Relaxed structures: La2BiO2

In La2BiO2, one Bi atom in 5 was replaced by Be, Sc or Re. All runs used one cell of 25 atoms, in which the atoms and the lattice relaxed.

La2BiO2 (I4/mmm), relaxed in vdW-DF-cx (SIESTA):
{"group": "I4/mmm", "cell": {"a": 4.058, "c": 14.076}, "sites": [["Bi", "2a", 0, 0, 0], ["La", "4e", 0, 0, 0.3369], ["O", "4d", 0, 0.5, 0.25]]}

Be substituting for Bi in La2BiO2 (I4/mmm), 1 in 5, relaxed in r2SCAN (our DFT code):
25
Lattice="-8.4348 4.0048 0 -4.2316 -8.0389 0 6.3332 2.0171 6.9622" pbc="T T T"
La -2.106 -5.978 2.219
La -6.319 -1.976 2.264
La -2.162 -1.949 2.289
La -2.131 2.069 2.282
La -6.299 2.003 2.356
O -2.101 -3.989 3.428
O -8.452 -1.96 3.406
O 0.018 2.012 3.37
O -6.356 -3.963 3.493
O -4.247 -1.951 3.489
O -0.023 -1.946 3.464
O 2.086 0.066 3.468
O -4.202 2.033 3.529
O -6.316 -0.005 3.588
O -2.118 0.057 3.552
La -4.197 -4.019 4.602
La -0.03 -3.953 4.676
La -4.208 0.044 4.738
La 0.014 0.041 4.693
La -4.263 4.073 4.669
Bi -2.264 -2.339 6.96
Bi 2.077 -1.851 6.96
Bi -2.077 2.301 6.96
Bi 2.185 2.252 6.96
Be -2.045 4.773 6.96

Be substituting for Bi in La2BiO2 (I4/mmm), 1 in 5, relaxed in PBEsol (our DFT code):
25
Lattice="-8.3102 3.9817 0 -4.158 -7.9693 0 6.2341 1.9938 6.8623" pbc="T T T"
La -2.062 -5.937 2.169
La -6.226 -1.95 2.227
La -2.123 -1.934 2.249
La -2.11 2.049 2.231
La -6.202 1.986 2.31
O 0.011 1.996 3.309
O -2.063 -3.96 3.385
O -6.253 -3.931 3.446
O -8.323 -1.935 3.368
O -4.179 -1.937 3.447
O -0.018 -1.938 3.411
O 2.055 0.056 3.41
O -6.223 0.003 3.549
O -2.089 0.059 3.489
O -4.139 2.015 3.472
La -4.126 -3.989 4.548
La -0.034 -3.926 4.626
La 0.008 0.044 4.63
La -4.199 4.041 4.608
La -4.138 0.038 4.688
Bi -2.217 -2.233 6.86
Bi 2.024 -1.829 6.86
Bi 2.135 2.11 6.86
Bi -2.045 2.301 6.86
Be -1.984 4.833 6.86

Be substituting for Bi in La2BiO2 (I4/mmm), 1 in 5, relaxed in HSE06 (our DFT code):
25
Lattice="-8.4149 3.9946 0 -4.2243 -8.024 0 6.3196 2.0147 6.9596" pbc="T T T"
La -2.104 -5.963 2.229
La -6.303 -1.974 2.276
La -2.157 -1.947 2.291
La -2.125 2.066 2.29
La -6.286 2 2.361
O -2.098 -3.979 3.423
O -8.434 -1.959 3.407
O 0.02 2.011 3.369
O -6.345 -3.956 3.496
O -4.237 -1.946 3.488
O -0.025 -1.941 3.458
O -2.114 0.056 3.547
O 2.082 0.069 3.467
O -4.193 2.031 3.531
O -6.299 -0.004 3.585
La -4.191 -4.009 4.593
La -0.03 -3.943 4.664
La -4.2 0.046 4.725
La 0.016 0.041 4.678
La -4.252 4.062 4.664
Bi -2.254 -2.386 6.957
Bi 2.069 -1.832 6.957
Bi -2.052 2.277 6.957
Bi 2.171 2.296 6.957
Be -2.052 4.74 6.957

Sc substituting for Bi in La2BiO2 (I4/mmm), 1 in 5, relaxed in r2SCAN (our DFT code):
{"group": "I4/m", "cell": {"a": 9.258, "c": 14.475}, "sites": [["Bi", "8h", 0.1665, 0.685, 0], ["La", "4e", 0, 0, 0.3389], ["La", "16i", 0.0987, 0.2993, 0.1698], ["O", "4d", 0, 0.5, 0.25], ["O", "16i", 0.0978, 0.8041, 0.2562], ["Sc", "2a", 0, 0, 0]]}

Sc substituting for Bi in La2BiO2 (I4/mmm), 1 in 5, relaxed in PBEsol (our DFT code):
{"group": "I4/m", "cell": {"a": 9.126, "c": 14.282}, "sites": [["Bi", "8h", 0.1696, 0.6757, 0], ["La", "4e", 0, 0, 0.3399], ["La", "16i", 0.099, 0.2995, 0.1686], ["O", "4d", 0, 0.5, 0.25], ["O", "16i", 0.098, 0.8037, 0.2553], ["Sc", "2a", 0, 0, 0]]}

Sc substituting for Bi in La2BiO2 (I4/mmm), 1 in 5, relaxed in HSE06 (our DFT code):
{"group": "I4/m", "cell": {"a": 9.246, "c": 14.477}, "sites": [["Bi", "8h", 0.1652, 0.688, 0], ["La", "4e", 0, 0, 0.3383], ["La", "16i", 0.0982, 0.2986, 0.1705], ["O", "4d", 0, 0.5, 0.25], ["O", "16i", 0.098, 0.8041, 0.2567], ["Sc", "2a", 0, 0, 0]]}

Re substituting for Bi in La2BiO2 (I4/mmm), 1 in 5, spin-polarized, relaxed in r2SCAN (our DFT code):
{"group": "I4/m", "cell": {"a": 9.196, "c": 14.549}, "sites": [["Bi", "8h", 0.1606, 0.6957, 0], ["La", "4e", 0, 0, 0.3412], ["La", "16i", 0.0953, 0.295, 0.17], ["O", "4d", 0, 0.5, 0.25], ["O", "16i", 0.0991, 0.8046, 0.2593], ["Re", "2a", 0, 0, 0]]}

Re substituting for Bi in La2BiO2 (I4/mmm), 1 in 5, spin-polarized, relaxed in PBEsol (our DFT code):
{"group": "I4/m", "cell": {"a": 9.075, "c": 14.412}, "sites": [["Bi", "8h", 0.1598, 0.6959, 0], ["La", "4e", 0, 0, 0.343], ["La", "16i", 0.0944, 0.2938, 0.1697], ["O", "4d", 0, 0.5, 0.25], ["O", "16i", 0.0996, 0.8047, 0.26], ["Re", "2a", 0, 0, 0]]}

Re substituting for Bi in La2BiO2 (I4/mmm), 1 in 5, spin-polarized, relaxed in HSE06 (our DFT code):
{"group": "I4/m", "cell": {"a": 9.191, "c": 14.553}, "sites": [["Bi", "8h", 0.1583, 0.6997, 0], ["La", "4e", 0, 0, 0.3404], ["La", "16i", 0.0951, 0.2946, 0.1709], ["O", "4d", 0, 0.5, 0.25], ["O", "16i", 0.0991, 0.8048, 0.2595], ["Re", "2a", 0, 0, 0]]}

Re substituting for Bi in La2BiO2 (I4/mmm), 1 in 5, spin-polarized, relaxed in vdW-DF-cx (SIESTA):
{"group": "I4/m", "cell": {"a": 9.017, "c": 14.302}, "sites": [["Bi", "8h", 0.162, 0.3249, 0.5], ["La", "4e", 0, 0, 0.3447], ["La", "16i", 0.0959, 0.2953, 0.1658], ["O", "4d", 0, 0.5, 0.25], ["O", "16i", 0.0996, 0.8034, 0.2573], ["Re", "2a", 0, 0, 0]]}
